Trigonal Sc2CF2 from first principles

This crystal was built from Gd2CF2 (P-3m1) by replacing Gd by Sc.

PBEsol: plane-wave DFT (VASP), gave the structure
HSE06: hybrid DFT (VASP), at the PBEsol geometry
SevenNet-l3i5: machine-learned potential, relaxed for itself
r2SCAN: meta-GGA DFT (VASP), at the PBEsol geometry

Computing times, on virtual CPUs of a shared AMD EPYC server
Method | k-points | One run
PBEsol (VASP) | 11×11×5 | 42 s on 4 CPUs
r2SCAN (VASP) | 11×11×5 | 6.4 min on 1 CPU
HSE06 (VASP) | 6×6×3 | 5 min on 6 CPUs
SevenNet-l3i5 | n/a | under 1 s on 1 CPU
One run is the wall time to compute the 5-atom cell from scratch, at fixed geometry with those k-points, plus any analysis of its bands, orbitals and charges, which differs between methods.

The formation energy's elemental references include diamond-cubic C.

The crystal is trigonal (P-3m1). Its primitive cell in POSCAR format:
Sc2CF2
1.0
3.2613 0 0
-1.6307 2.8244 0
0 0 6.8855
C F Sc
1 2 2
Direct
0 0 0
0.3333 0.6667 0.6558
0.6667 0.3333 0.3442
0.3333 0.6667 0.1828
0.6667 0.3333 0.8172

Sc has 3 C at 2.26 and 3 F at 2.19 Å.

Property | Method and value
Band gap (eV) | PBEsol gives 0.90, HSE06 gives 1.85, r2SCAN gives 1.26
Formation energy (eV/atom) | PBEsol gives −2.487, SevenNet-l3i5 gives −2.444
Volume per atom (Å³) | PBEsol gives 12.68, SevenNet-l3i5 gives 13.57
Bulk modulus (GPa) | SevenNet-l3i5 gives 65
Harmonic-mean electron mass (m_e) | r2SCAN gives 0.648

In PBEsol the gap is indirect; the valence edge is mainly Sc d and C p; the conduction edge is mainly Sc d.

At 0 K, SevenNet-l3i5 finds no imaginary vibration in a supercell of 80 atoms.